Crystal record: Hf6ReGa2 (P-62m)

This crystal was modelled from Hf6FeGa2 (P-62m) by replacing Fe by Re.

VASP relaxed the cell in PBEsol, with PBE PAW potentials (Ga_d, Hf_pv, Re), a 450 eV cutoff, Gaussian smearing of 0.1 eV. A copy was also relaxed with the machine-learned potential PET-OMat-S.

Computing times, on virtual CPUs of a shared server
Method | k-points | One run
PBEsol (VASP) | 5×5×9 | 2.6 min on 1 CPU
r2SCAN (VASP) | 5×5×9 | 5 min on 2 CPUs
PET-OMat-S | n/a | under 1 s on 1 CPU
One run is the wall time to compute the 9-atom cell from scratch, at fixed geometry with those k-points, plus any analysis of its bands, orbitals and charges, which differs between methods.

The density of states is a broadened average over interpolated bands, and can be 20% or more from the value at the Fermi level itself.

Method | Formation energy (eV/atom) | Volume per atom (Å³) | Bulk modulus (GPa) | Density of states at E_F (states/eV per atom)
PBEsol | −0.316 | 19.28 | n/a | 1.01
PET-OMat-S | −0.297 | 20.08 | 114 | n/a

It has no band gap in PBEsol, and the states at the Fermi level are mainly Hf d.

At 0 K, PET-OMat-S finds no imaginary vibration in a supercell of 36 atoms.

The crystal is hexagonal, P-62m (No. 189), with a = 7.732 Å, c = 3.352 Å. Its sites are Re 1a (0, 0, 0); Ga 2d (1/3, 2/3, 1/2); Hf 3g (0, 0.2658, 1/2), 3f (0, 0.6083, 0).